Trigonal Pb2Se3S from first principles

Pb2Se3S was modelled from SnS2 (Fd-3m) by replacing Sn by Pb, then replacing 75% of the S by Se in an ordered pattern.

Method
We optimised the atoms and lattice with plane-wave r2SCAN in our DFT code, keeping the symmetry. For comparison we relaxed it with PBEsol (our DFT code) and the machine-learned potential PET-OMat-S.

Computing times, on virtual CPUs of a shared AMD EPYC server
Method | k-points | One run
r2SCAN (our DFT code) | 6×6×6 | 2.1 min on 1 CPU
PBEsol (our DFT code) | 6×6×6 | 63 s on 1 CPU
rSCAN (VASP) | 6×6×6 | not given
mTASK (VASP) | 6×6×6 | not given
HSE06 (our DFT code) | 6×6×6 | 50 s on 16 CPUs
PET-OMat-S | n/a | under 1 s on 1 CPU
One run is the wall time to compute the 12-atom cell from scratch, at fixed geometry with those k-points, plus any analysis of its bands, orbitals and charges, which differs between methods.

The formation energy's elemental references include the S8 molecule. The density of states is a broadened average over interpolated bands, and can be 20% or more from the value at the Fermi level itself.

Properties
Method | Formation energy (eV/atom) | Volume per atom (Å³) | Bulk modulus (GPa) | Density of states within 0.4 eV of E_F (states/eV per atom)
r2SCAN | −0.108 | 28.92 | n/a | 0.58
PBEsol | −0.002 | 27.20 | n/a | 0.62
PET-OMat-S | −0.016 | 29.20 | 25 | n/a

It has no band gap in r2SCAN, and the states at the Fermi level are mainly Se p.

Stability
At 0 K, r2SCAN finds no imaginary vibration at the zone centre, though PBEsol finds a vibration that is very soft or unstable.

Structure
The crystal is trigonal (R-3m). Its primitive cell in extended XYZ format, in Å:
12
Lattice="0 5.5282 5.5282 5.6284 -0.1003 5.6284 5.5282 5.5282 0" pbc="T T T"
Se 9.792 9.625 9.792
Se 4.154 4.07 4.154
Se 4.154 6.902 6.986
Se 9.792 6.793 6.959
Se 6.959 6.793 9.792
Se 6.986 6.902 4.154
S 6.913 4.144 6.913
S 7.033 9.551 7.033
Pb 6.973 6.848 6.973
Pb 6.973 4.083 4.209
Pb 4.209 4.083 6.973
Pb 4.159 6.898 4.159